Relaxed structures: KLiCu2Br4

Films of KLiCu2Br4 with (001) faces were cut to different thicknesses. Each has the bulk's composition, and bare surfaces. Indices refer to the conventional cell of the ordered crystal (I222). The in-plane lattice was held at the bulk's, and all atoms relaxed.

KLiCu2Br4 (I222), relaxed in HSE06:
{"group": "I222", "cell": {"a": 6.824, "b": 8.049, "c": 8.582}, "sites": [["Br", "8k", 0.2329, 0.1702, 0.3313], ["Cu", "4j", 0, 0.5, 0.156], ["K", "2a", 0, 0, 0], ["Li", "2c", 0, 0, 0.5]]}

The (001) surface of KLiCu2Br4 (I222), 4.2 Å film, relaxed in HSE06:
8
Lattice="6.8182 0 0 0 8.0482 0 0 0 15.8959" pbc="T T F"
Cu 3.409 0 6.637
Br 1.676 1.482 6.587
Br 5.142 6.566 6.587
Li 0 0 7.948
K 3.409 4.024 7.948
Cu 3.409 0 9.259
Br 5.142 1.482 9.308
Br 1.676 6.566 9.308

The (001) surface of KLiCu2Br4 (I222), 4.2 Å film, relaxed in PBEsol:
8
Lattice="6.6776 0 0 0 7.7144 0 0 0 15.8959" pbc="T T F"
Br 1.623 1.441 6.539
Br 5.055 6.274 6.539
Cu 3.339 0 6.712
Li 0 0 7.948
K 3.339 3.857 7.948
Cu 3.339 0 9.184
Br 5.055 1.441 9.357
Br 1.623 6.274 9.357

The (001) surface of KLiCu2Br4 (I222), 4.2 Å film, relaxed in r2SCAN:
8
Lattice="6.7852 0 0 0 7.8307 0 0 0 15.8959" pbc="T T F"
Br 1.657 1.45 6.55
Br 5.128 6.38 6.55
Cu 3.393 0 6.705
Li 0 0 7.948
K 3.393 3.915 7.948
Cu 3.393 0 9.191
Br 5.128 1.45 9.346
Br 1.657 6.38 9.346

The (001) surface of KLiCu2Br4 (I222), 8.3 Å film, relaxed in HSE06:
16
Lattice="6.8182 0 0 0 8.0482 0 0 0 20.0579" pbc="T T F"
Cu 3.409 0 6.411
Br 1.721 1.518 6.399
Br 5.097 6.531 6.399
Li 0 0 7.597
K 3.409 4.024 8.137
Cu 3.409 0 9.06
Br 5.257 1.354 9.171
Br 1.561 6.694 9.171
Br 1.848 2.67 10.887
Br 4.97 5.378 10.887
Cu 0 4.024 10.998
K 0 0 11.921
Li 3.409 4.024 12.461
Cu 0 4.024 13.647
Br 5.13 2.506 13.659
Br 1.688 5.542 13.659

The (001) surface of KLiCu2Br4 (I222), 8.3 Å film, relaxed in PBEsol:
16
Lattice="6.6776 0 0 0 7.7144 0 0 0 20.0579" pbc="T T F"
Br 1.663 1.475 6.466
Br 5.014 6.239 6.466
Cu 3.339 0 6.66
Li 0 0 7.727
K 3.339 3.857 8.091
Cu 3.339 0 9.147
Br 5.15 1.356 9.299
Br 1.527 6.359 9.299
Br 1.812 2.502 10.759
Br 4.866 5.213 10.759
Cu 0 3.857 10.911
K 0 0 11.967
Li 3.339 3.857 12.331
Cu 0 3.857 13.398
Br 5.002 2.382 13.592
Br 1.675 5.332 13.592

The (001) surface of KLiCu2Br4 (I222), 8.3 Å film, relaxed in r2SCAN:
16
Lattice="6.7852 0 0 0 7.8307 0 0 0 20.0579" pbc="T T F"
Br 1.699 1.486 6.454
Br 5.087 6.345 6.454
Cu 3.393 0 6.621
Li 0 0 7.7
K 3.393 3.915 8.094
Cu 3.393 0 9.125
Br 5.227 1.358 9.271
Br 1.558 6.473 9.271
Br 1.834 2.557 10.787
Br 4.951 5.274 10.787
Cu 0 3.915 10.933
K 0 0 11.964
Li 3.393 3.915 12.358
Cu 0 3.915 13.437
Br 5.091 2.43 13.604
Br 1.694 5.401 13.604

The (001) surface of KLiCu2Br4 (I222), 12.5 Å film, relaxed in HSE06:
24
Lattice="6.8182 0 0 0 8.0482 0 0 0 24.2199" pbc="T T F"
Cu 3.409 0 6.407
Br 1.705 1.497 6.37
Br 5.114 6.552 6.37
Li 0 0 7.628
K 3.409 4.024 7.984
Cu 3.409 0 9.06
Br 5.25 1.36 9.177
Br 1.568 6.688 9.177
Br 1.816 2.643 10.688
Br 5.002 5.405 10.688
Cu 0 4.024 10.768
K 0 0 12.11
Li 3.409 4.024 12.11
Br 5.002 2.643 13.532
Cu 0 4.024 13.452
Br 1.816 5.405 13.532
Br 1.568 1.36 15.043
Br 5.25 6.688 15.043
Cu 3.409 0 15.16
K 3.409 4.024 16.236
Li 0 0 16.592
Cu 3.409 0 17.813
Br 5.114 1.497 17.85
Br 1.705 6.552 17.85

The (001) surface of KLiCu2Br4 (I222), 12.5 Å film, relaxed in PBEsol:
24
Lattice="6.6776 0 0 0 7.7144 0 0 0 24.2199" pbc="T T F"
Br 1.65 1.457 6.478
Br 5.028 6.257 6.478
Cu 3.339 0 6.685
Li 0 0 7.783
K 3.339 3.857 8.04
Cu 3.339 0 9.173
Br 5.142 1.364 9.337
Br 1.535 6.351 9.337
Br 1.781 2.473 10.677
Br 4.896 5.241 10.677
Cu 0 3.857 10.856
K 0 0 12.11
Li 3.339 3.857 12.11
Cu 0 3.857 13.364
Br 4.896 2.473 13.543
Br 1.781 5.241 13.543
Br 1.535 1.364 14.883
Br 5.142 6.351 14.883
Cu 3.339 0 15.047
K 3.339 3.857 16.18
Li 0 0 16.437
Cu 3.339 0 17.535
Br 5.028 1.457 17.742
Br 1.65 6.257 17.742

The (001) surface of KLiCu2Br4 (I222), 12.5 Å film, relaxed in r2SCAN:
24
Lattice="6.7852 0 0 0 7.8307 0 0 0 24.2199" pbc="T T F"
Br 1.684 1.467 6.454
Br 5.101 6.364 6.454
Cu 3.393 0 6.636
Li 0 0 7.745
K 3.393 3.915 8.021
Cu 3.393 0 9.143
Br 5.22 1.364 9.3
Br 1.565 6.467 9.3
Br 1.805 2.531 10.684
Br 4.98 5.3 10.684
Cu 0 3.915 10.848
K 0 0 12.11
Li 3.393 3.915 12.11
Cu 0 3.915 13.372
Br 4.98 2.531 13.536
Br 1.805 5.3 13.536
Br 1.565 1.364 14.92
Br 5.22 6.467 14.92
Cu 3.393 0 15.077
K 3.393 3.915 16.199
Li 0 0 16.475
Cu 3.393 0 17.584
Br 5.101 1.467 17.766
Br 1.684 6.364 17.766
